Computed properties of Mo2Rh3Ag3 (Amm2)

Mo2Rh3Ag3 was derived from Mo2Ru3Ag3 (Amm2; itself made from WRu3 by substitution) by replacing Ru by Rh.

Method
We optimised the atoms and lattice with plane-wave PBEsol in Quantum ESPRESSO, keeping the symmetry. For comparison we relaxed it with the machine-learned potential PET-OMat-S.

Computing times, on virtual CPUs of a shared server
Method | k-points | One run
PBEsol (Quantum ESPRESSO) | 9×8×8 | 3.7 min on 8 CPUs
MS2 (VASP) | 9×8×8 | not given
PET-OMat-S | n/a | under 1 s on 1 CPU
One run is the wall time to compute the 8-atom cell from scratch, at fixed geometry with those k-points, plus any analysis of its bands, orbitals and charges, which differs between methods.

The density of states is a broadened average over interpolated bands, and can be 20% or more from the value at the Fermi level itself.

Properties
Formation energy (eV/atom): PBEsol gives 0.268, PET-OMat-S gives 0.290
Volume per atom (Å³): PBEsol gives 14.99, PET-OMat-S gives 15.77
Bulk modulus (GPa): PET-OMat-S gives 145
Density of states at E_F (states/eV per atom): PBEsol gives 0.90

It has no band gap in PBEsol, and the states at the Fermi level are mainly Mo d and Rh d.

Stability
At 0 K, PET-OMat-S finds no imaginary vibration in a supercell of 64 atoms. In PBEsol it is unstable against its elements.

Structure
{"space_group": "Amm2 (No. 38)", "abc_angstrom": [4.502, 5.572, 9.561], "angles": [90, 90, 90], "sites": [["Mo", "2a", 0, 0, 0.3406], ["Mo", "2b", 0.5, 0, 0.6844], ["Rh", "4e", 0.5, 0.2374, 0.4127], ["Rh", "2a", 0, 0, 0.8231], ["Ag", "2b", 0.5, 0, 0.162], ["Ag", "4d", 0, 0.2458, 0.0823]]}